Crystal record: PbGaAlTe4 (I222)

PbGaAlTe4 was modelled from BaGaAlTe4 (I222; itself made from SrGa2Te4 by substitution) by replacing Ba by Pb.

How was it computed?
The geometry is from PBE (Quantum ESPRESSO, 50 Ry cutoff) under symmetry constraints. Single-point runs followed with the hybrid HSE06@PBE (GPAW). Values from the machine-learned potential MACE-MPA-0 follow a separate relaxation.

Computing times, on virtual CPUs of a shared server
Method | k-points | One run
PBE (Quantum ESPRESSO) | 5×5×5 | 3.5 min on 2 CPUs
r2SCAN (VASP) | 5×5×5 | not given
HSE06@PBE (GPAW) | 3×3×3 | not given
MACE-MPA-0 | n/a | under 1 s on 1 CPU
One run is the wall time to compute the 7-atom cell from scratch, at fixed geometry with those k-points, plus any analysis of its bands, orbitals and charges, which differs between methods.

A machine-learned potential finds that this structure, once disturbed, distorts and gains at least 9 meV per atom. Spin-orbit coupling is left out of the properties listed below, though the crystal holds Pb and Te.

Where are the atoms?
The crystal is orthorhombic (I222). Its primitive cell in POSCAR format:
PbGaAlTe4
1.0
-3.3651 4.127 4.1405
3.3651 -4.127 4.1405
3.3651 4.127 -4.1405
Al Ga Te Pb
1 1 4 1
Direct
0.5 0 0.5
0.5 0.5 0
0.1463 0.5755 0.0748
0.5007 0.0715 0.9252
0.4993 0.4245 0.5708
0.8537 0.9285 0.4292
0 0 0

Al has 4 Te at 2.66 Å; Ga has 4 Te at 2.67 Å.

What does the calculation predict?
Property | PBE | HSE06@PBE | MACE-MPA-0
Band gap (eV) | 1.04 | 1.46 | n/a
Formation energy (eV/atom) | −0.367 | n/a | −0.382
Volume per atom (Å³) | 32.86 | n/a | 33.02

In PBE the gap is indirect; the valence edge is mainly Te p; the conduction edge is mainly Te p, Ga s and Pb p. With 6×6×6 k-points in place of 5×5×5, PBE gives a band gap of 0.94 eV. Local-orbital LDA in the program SIESTA disagrees on the volume per atom, giving 30.49 Å³.

What is known of its stability?
At 0 K, MACE-MPA-0 finds it unstable, with imaginary vibration at the zone centre (down to 44i cm⁻¹).